Computed properties of Ge4NF4Cl (Cm)

Ge4NF4Cl was built from Sn4NF4Cl (Cm; itself made from Sn2OF2 by substitution) by replacing Sn by Ge.

How was it computed?
Our DFT code relaxed the cell in rVV10, with our DFT code's soft PAW datasets, plane waves to 420 eV, Gaussian smearing of 0.02 eV. That geometry also served for the hybrid HSE06@PBE (GPAW) and r2SCAN+rVV10+SOC (our DFT code).

Computing times, on virtual CPUs of a shared Intel Xeon (Granite Rapids) server
Method | k-points | One run
rVV10 (our DFT code) | 4×4×5 | 96 s on 1 CPU
r2SCAN+rVV10+SOC (our DFT code) | 4×4×5 | 6.2 min on 2 CPUs
HSE06@PBE (GPAW) | 2×2×3 | not given
One run is the wall time to compute the 10-atom cell from scratch, at fixed geometry with those k-points, plus any analysis of its bands, orbitals and charges, which differs between methods.

The geometry comes from the rVV10 functional, which tends to make lattice constants too large, by up to about 3%.

Where are the atoms?
The crystal is monoclinic (Cm). Its primitive cell in POSCAR format:
Ge4NF4Cl
1.0
5.0728 -4.0292 0.2696
5.0728 4.0292 0.2696
-0.3841 0 4.9197
N F Cl Ge
1 4 1 4
Direct
0.357 0.357 0.2902
0.9227 0.5879 0.257
0.1356 0.5128 0.7784
0.5879 0.9227 0.257
0.5128 0.1356 0.7784
0.5935 0.5935 0.8014
0.2249 0.6294 0.4242
0.6294 0.2249 0.4242
0.2293 0.2293 0.0047
0.8067 0.8067 0.9844

What does the calculation predict?
Property | Method and value
Band gap (eV) | rVV10 gives 2.50, HSE06@PBE gives 3.56, r2SCAN+rVV10+SOC gives 2.92
Formation energy (eV/atom) | rVV10 gives −1.388
Volume per atom (Å³) | rVV10 gives 20.19
Harmonic-mean electron mass (m_e) | rVV10 gives 0.599

In rVV10 the gap is direct; the valence edge is mainly N p and Ge s; the conduction edge is mainly Ge p. Local-orbital LDA in the program SIESTA disagrees on the volume per atom, giving 16.56 Å³. Local-orbital rev-vdW-DF2 in the program CP2K has no result, as its relaxation didn't settle in 14 steps.

What is known of its stability?
At 0 K, rVV10 finds no imaginary vibration at the zone centre.